Relaxed structures: NbWS4

A uniaxial stress strained NbWS4 along [001]. Positive strain is tensile. Indices refer to the conventional cell of the ordered crystal (Cm). On the hexagonal axes of the simpler crystal in which Nb and W aren't told apart, [001] is of the type <10-10>. The atoms and the rest of the lattice relaxed, so that the only stress is the imposed one.

NbWS4 (Cm), +0.8% uniaxial strain along [001], relaxed in PBE+D3(BJ) (VASP):
{"group": "Cm", "cell": {"a": 11.912, "b": 3.226, "c": 5.656, "beta": 99.26}, "sites": [["Nb", "2a", 0.4992, 0.5, 0.9959], ["S", "2a", 0.1297, 0, 0.382], ["S", "2a", 0.1324, 0.5, 0.8733], ["S", "2a", 0.3653, 0, 0.7827], ["S", "2a", 0.3681, 0.5, 0.2935], ["W", "2a", 0.4992, 0, 0.5039]]}

NbWS4 (Cm), +1.6% uniaxial strain along [001], relaxed in PBE+D3(BJ) (VASP):
{"group": "Cm", "cell": {"a": 11.907, "b": 3.22, "c": 5.701, "beta": 99.45}, "sites": [["Nb", "2a", 0.4992, 0.5, 0.9963], ["S", "2a", 0.1295, 0, 0.3824], ["S", "2a", 0.1322, 0.5, 0.8734], ["S", "2a", 0.3655, 0, 0.7818], ["S", "2a", 0.3683, 0.5, 0.2931], ["W", "2a", 0.4992, 0, 0.5043]]}

NbWS4 (Cm), +2.4% uniaxial strain along [001], relaxed in PBE+D3(BJ) (VASP):
{"group": "Cm", "cell": {"a": 11.902, "b": 3.215, "c": 5.746, "beta": 99.62}, "sites": [["Nb", "2a", 0.4992, 0.5, 0.9966], ["S", "2a", 0.1293, 0, 0.3828], ["S", "2a", 0.132, 0.5, 0.8734], ["S", "2a", 0.3657, 0, 0.7811], ["S", "2a", 0.3685, 0.5, 0.2927], ["W", "2a", 0.4992, 0, 0.5046]]}

NbWS4 (Cm), +2.4% uniaxial strain along [001], other dimensions held, relaxed in PBE+D3(BJ) (VASP):
{"group": "Cm", "cell": {"a": 11.924, "b": 3.231, "c": 5.746, "beta": 99.26}, "sites": [["Nb", "2a", 0.4991, 0.5, 0.9964], ["S", "2a", 0.1288, 0, 0.3813], ["S", "2a", 0.1314, 0.5, 0.8718], ["S", "2a", 0.3663, 0, 0.7828], ["S", "2a", 0.3691, 0.5, 0.2946], ["W", "2a", 0.4992, 0, 0.5044]]}
